Relaxed structures: PtSSe

In a sheet of PtSSe, one Se atom in 12 was replaced by P or Bi. All runs used one cell of 36 atoms, in which the atoms and the in-plane lattice relaxed.

P substituting for Se in a sheet of PtSSe, 1 in 12, relaxed in PBEsol (GPAW):
36
Lattice="0 12.5458 0 -10.865 -6.2729 0 0 0 15.4913" pbc="T T F"
S -9.054 -3.126 6.479
S -5.362 -3.096 6.467
S -7.237 -0.006 6.51
S -3.619 0.009 6.51
S -0.009 -0.005 6.479
S -9.054 3.056 6.467
S -5.441 3.134 6.51
S -1.881 3.177 6.467
S -7.234 6.268 6.479
S -3.624 6.282 6.51
S -0.007 6.267 6.51
S -1.802 9.407 6.51
Pt -10.862 -4.184 7.669
Pt -7.246 -4.184 7.669
Pt -9.054 -1.047 7.692
Pt -5.424 -1.041 7.7
Pt -1.81 -1.045 7.692
Pt -7.244 2.081 7.7
Pt -3.63 2.096 7.7
Pt -9.054 5.231 7.669
Pt -5.434 5.228 7.692
Pt -1.82 5.232 7.7
Pt -3.613 8.369 7.7
Pt 0.001 8.354 7.7
P -9.054 -5.227 8.652
Se -7.237 -2.101 9.007
Se -3.611 -2.085 9.026
Se -9.054 1.033 9.026
Se -5.433 1.045 9.041
Se -1.805 1.056 9.007
Se -10.853 4.181 9.007
Se -7.255 4.181 9.007
Se -3.632 4.188 9.026
Se -0.006 4.172 9.007
Se -5.438 7.329 9.007
Se -1.811 7.318 9.041

Bi substituting for Se in a sheet of PtSSe, 1 in 12, relaxed in PBEsol (GPAW):
36
Lattice="0 12.5436 0 -10.8631 -6.2718 0 0 0 15.4913" pbc="T T F"
S -5.346 -3.086 6.427
S -9.053 3.037 6.427
S -1.896 3.185 6.427
S -10.831 -6.254 6.509
S -9.053 -3.172 6.509
S -7.237 -0.018 6.479
S -3.608 0.014 6.479
S -5.45 3.14 6.479
S -7.274 6.29 6.509
S -3.634 6.286 6.479
S -0.005 6.254 6.479
S -1.792 9.412 6.479
Pt -7.228 -4.173 7.669
Pt -9.053 -1.06 7.668
Pt -5.416 -1.043 7.665
Pt -1.798 -1.038 7.668
Pt -10.857 2.076 7.665
Pt -7.248 2.076 7.665
Pt -3.63 2.103 7.665
Pt -0.014 2.099 7.669
Pt -9.053 5.21 7.669
Pt -5.444 5.234 7.668
Pt -1.826 5.228 7.665
Pt -3.612 8.375 7.665
Se -7.231 -2.087 8.995
Se -3.608 -2.083 8.994
Se -9.053 1.031 8.994
Se -5.432 1.045 9.009
Se -1.819 1.053 8.995
Se -10.861 4.17 8.995
Se -7.244 4.17 8.995
Se -3.634 4.189 8.994
Se -0.011 4.185 8.995
Se -5.423 7.324 8.995
Se -1.811 7.317 9.009
Bi -9.053 -5.226 9.384
